Relaxed structures: Ti5Si3

In Ti5Si3, every Ti atom was replaced by Zr, Nb or Hf. Each began in the structure of Ti5Si3, and the atoms and the lattice relaxed within its symmetry.

Ti5Si3 (P63/mcm), relaxed in LDA (VASP):
{"group": "P6_3/mcm", "cell": {"a": 7.351, "c": 5.024}, "sites": [["Si", "6g", 0, 0.3923, 0.75], ["Ti", "4d", "1/3", "2/3", 0], ["Ti", "6g", 0, 0.2493, 0.25]]}

Zr5Si3 (P63/mcm), relaxed in LDA (VASP):
{"group": "P6_3/mcm", "cell": {"a": 7.894, "c": 5.475}, "sites": [["Si", "6g", 0, 0.3896, 0.75], ["Zr", "4d", "1/3", "2/3", 0], ["Zr", "6g", 0, 0.2533, 0.25]]}

Nb5Si3 (P63/mcm), relaxed in LDA (VASP):
{"group": "P6_3/mcm", "cell": {"a": 7.47, "c": 5.196}, "sites": [["Nb", "4d", "1/3", "2/3", 0], ["Nb", "6g", 0, 0.2496, 0.25], ["Si", "6g", 0, 0.3931, 0.75]]}

Hf5Si3 (P63/mcm), relaxed in LDA (VASP):
{"group": "P6_3/mcm", "cell": {"a": 7.77, "c": 5.393}, "sites": [["Hf", "4d", "1/3", "2/3", 0], ["Hf", "6g", 0, 0.2518, 0.25], ["Si", "6g", 0, 0.3911, 0.75]]}

Hf5Si3 (P63/mcm), held on the lattice of Ti5Si3, relaxed in LDA (VASP):
{"group": "P6_3/mcm", "cell": {"a": 7.351, "c": 5.024}, "sites": [["Hf", "4d", "1/3", "2/3", 0], ["Hf", "6g", 0, 0.2439, 0.25], ["Si", "6g", 0, 0.3957, 0.75]]}
